Relaxed structures: Co2C

The amount of P in Co2C was varied, by putting it in place of one C atom in cells of 24 and 12 atoms. In each cell the atoms and the lattice relaxed.

P substituting for C in Co2C (Pnnm), 12.5% P, relaxed in LDA (VASP):
{"group": "C2/m", "cell": {"a": 8.528, "b": 11.553, "c": 6.042, "beta": 133.81}, "sites": [["C", "2b", 0, 0.5, 0], ["C", "4g", 0, 0.2564, 0], ["C", "4h", 0, 0.1254, 0.5], ["C", "4h", 0, 0.3723, 0.5], ["Co", "4i", 0.1751, 0.5, 0.735], ["Co", "4i", 0.1891, 0, 0.7482], ["Co", "8j", 0.0535, 0.3772, 0.2466], ["Co", "8j", 0.0637, 0.1406, 0.2646], ["Co", "8j", 0.1934, 0.2493, 0.7464], ["P", "2a", 0, 0, 0]]}

P substituting for C in Co2C (Pnnm), 25% P, relaxed in LDA (VASP):
12
Lattice="0.3713 3.7429 2.9796 -0.3178 -3.8266 3.0789 4.8044 0.3097 3.0667" pbc="T T T"
Co 1.268 -0.373 1.733
Co 1.394 1.84 2.791
C 0.074 0.451 2.949
P 4.778 0.31 3.086
Co 1.156 -2.247 3.298
Co 1.263 -0.022 4.318
C 2.476 -1.49 4.632
C 2.322 1.618 4.561
Co 3.539 0.154 4.841
Co 3.739 2.361 5.874
Co 3.341 -1.677 6.392
Co 3.603 0.534 7.387
